Relaxed structures: LiZnAs

In LiZnAs, every As atom was replaced by N or P. Each began in the structure of LiZnAs, and the atoms and the lattice relaxed within its symmetry.

LiZnAs (F-43m), relaxed in LDA (VASP):
{"group": "F-43m", "cell": {"a": 5.81}, "sites": [["As", "4a", 0, 0, 0], ["Li", "4d", 0.25, 0.25, 0.75], ["Zn", "4c", 0.25, 0.25, 0.25]]}

LiZnN (F-43m), relaxed in LDA (VASP):
{"group": "F-43m", "cell": {"a": 4.796}, "sites": [["Li", "4d", 0.25, 0.25, 0.75], ["N", "4a", 0, 0, 0], ["Zn", "4c", 0.25, 0.25, 0.25]]}

LiZnP (F-43m), relaxed in LDA (VASP):
{"group": "F-43m", "cell": {"a": 5.611}, "sites": [["Li", "4d", 0.25, 0.25, 0.75], ["P", "4a", 0, 0, 0], ["Zn", "4c", 0.25, 0.25, 0.25]]}

LiZnP (F-43m), held on the lattice of LiZnAs, relaxed in LDA (VASP):
{"group": "F-43m", "cell": {"a": 5.81}, "sites": [["Li", "4d", 0.25, 0.25, 0.75], ["P", "4a", 0, 0, 0], ["Zn", "4c", 0.25, 0.25, 0.25]]}
